Relaxed structures: HgZnSe2

In HgZnSe2, every Zn atom was replaced by Mn or Cd. Each began in the structure of HgZnSe2, and the atoms and the lattice relaxed within its symmetry.

HgZnSe2 (R3m), relaxed in r2SCAN+rVV10:
{"group": "R3m", "cell": {"a": 4.142, "c": 41.295}, "sites": [["Hg", "3a", 0, 0, 0.6299], ["Hg", "3a", 0, 0, 0.8733], ["Se", "3a", 0, 0, 0.1803], ["Se", "3a", 0, 0, 0.4371], ["Se", "3a", 0, 0, 0.6935], ["Se", "3a", 0, 0, 0.9365], ["Zn", "3a", 0, 0, 0.1215], ["Zn", "3a", 0, 0, 0.3779]]}

HgZnSe2 (R3m), relaxed in HSE12s:
{"group": "R3m", "cell": {"a": 4.189, "c": 41.34}, "sites": [["Hg", "3a", 0, 0, 0.6289], ["Hg", "3a", 0, 0, 0.8731], ["Se", "3a", 0, 0, 0.1814], ["Se", "3a", 0, 0, 0.4373], ["Se", "3a", 0, 0, 0.6929], ["Se", "3a", 0, 0, 0.9369], ["Zn", "3a", 0, 0, 0.122], ["Zn", "3a", 0, 0, 0.3776]]}

HgMnSe2 (R3m), spin-polarized, not the ground state, relaxed in r2SCAN (doubtful: two programs disagree under PBEsol):
{"group": "R3m", "cell": {"a": 4.283, "c": 41.675}, "sites": [["Hg", "3a", 0, 0, 0.6275], ["Hg", "3a", 0, 0, 0.8737], ["Mn", "3a", 0, 0, 0.1226], ["Mn", "3a", 0, 0, 0.3761], ["Se", "3a", 0, 0, 0.1834], ["Se", "3a", 0, 0, 0.4376], ["Se", "3a", 0, 0, 0.6918], ["Se", "3a", 0, 0, 0.9374]]}

HgMnSe2 (R3m), spin-polarized, not the ground state, relaxed in PBEsol (doubtful: two programs disagree under PBEsol):
{"group": "R3m", "cell": {"a": 4.242, "c": 41.009}, "sites": [["Hg", "3a", 0, 0, 0.1267], ["Hg", "3a", 0, 0, 0.3721], ["Mn", "3a", 0, 0, 0.6237], ["Mn", "3a", 0, 0, 0.8781], ["Se", "3a", 0, 0, 0.0625], ["Se", "3a", 0, 0, 0.3073], ["Se", "3a", 0, 0, 0.5621], ["Se", "3a", 0, 0, 0.8175]]}

HgMnSe2 (R3m), spin-polarized, not the ground state, relaxed in r2SCAN+rVV10:
{"group": "R3m", "cell": {"a": 4.261, "c": 41.433}, "sites": [["Hg", "3a", 0, 0, 0.1263], ["Hg", "3a", 0, 0, 0.3725], ["Mn", "3a", 0, 0, 0.624], ["Mn", "3a", 0, 0, 0.8775], ["Se", "3a", 0, 0, 0.0626], ["Se", "3a", 0, 0, 0.3082], ["Se", "3a", 0, 0, 0.5623], ["Se", "3a", 0, 0, 0.8167]]}

HgCdSe2 (R3m), relaxed in r2SCAN+rVV10:
{"group": "R3m", "cell": {"a": 4.332, "c": 42.369}, "sites": [["Cd", "3a", 0, 0, 0.1246], ["Cd", "3a", 0, 0, 0.3751], ["Hg", "3a", 0, 0, 0.6253], ["Hg", "3a", 0, 0, 0.8748], ["Se", "3a", 0, 0, 0.187], ["Se", "3a", 0, 0, 0.4376], ["Se", "3a", 0, 0, 0.6882], ["Se", "3a", 0, 0, 0.9375]]}

HgCdSe2 (R3m), relaxed in HSE12s:
{"group": "R3m", "cell": {"a": 4.353, "c": 42.589}, "sites": [["Cd", "3a", 0, 0, 0.1247], ["Cd", "3a", 0, 0, 0.375], ["Hg", "3a", 0, 0, 0.6252], ["Hg", "3a", 0, 0, 0.8749], ["Se", "3a", 0, 0, 0.1872], ["Se", "3a", 0, 0, 0.4375], ["Se", "3a", 0, 0, 0.688], ["Se", "3a", 0, 0, 0.9375]]}

HgCdSe2 (R3m), held on the lattice of HgZnSe2, relaxed in r2SCAN:
{"group": "R3m", "cell": {"a": 4.17, "c": 41.446}, "sites": [["Cd", "3a", 0, 0, 0.6245], ["Cd", "3a", 0, 0, 0.8753], ["Hg", "3a", 0, 0, 0.1248], ["Hg", "3a", 0, 0, 0.3741], ["Se", "3a", 0, 0, 0.0629], ["Se", "3a", 0, 0, 0.312], ["Se", "3a", 0, 0, 0.5628], ["Se", "3a", 0, 0, 0.8136]]}

HgCdSe2 (R3m), held on the lattice of HgZnSe2, relaxed in PBEsol:
{"group": "R3m", "cell": {"a": 4.147, "c": 41.084}, "sites": [["Cd", "3a", 0, 0, 0.6246], ["Cd", "3a", 0, 0, 0.8753], ["Hg", "3a", 0, 0, 0.125], ["Hg", "3a", 0, 0, 0.3741], ["Se", "3a", 0, 0, 0.0629], ["Se", "3a", 0, 0, 0.3119], ["Se", "3a", 0, 0, 0.5627], ["Se", "3a", 0, 0, 0.8136]]}

HgCdSe2 (R3m), held on the lattice of HgZnSe2, relaxed in r2SCAN+rVV10:
{"group": "R3m", "cell": {"a": 4.143, "c": 41.285}, "sites": [["Cd", "3a", 0, 0, 0.6245], ["Cd", "3a", 0, 0, 0.8752], ["Hg", "3a", 0, 0, 0.1247], ["Hg", "3a", 0, 0, 0.374], ["Se", "3a", 0, 0, 0.063], ["Se", "3a", 0, 0, 0.3121], ["Se", "3a", 0, 0, 0.5629], ["Se", "3a", 0, 0, 0.8137]]}
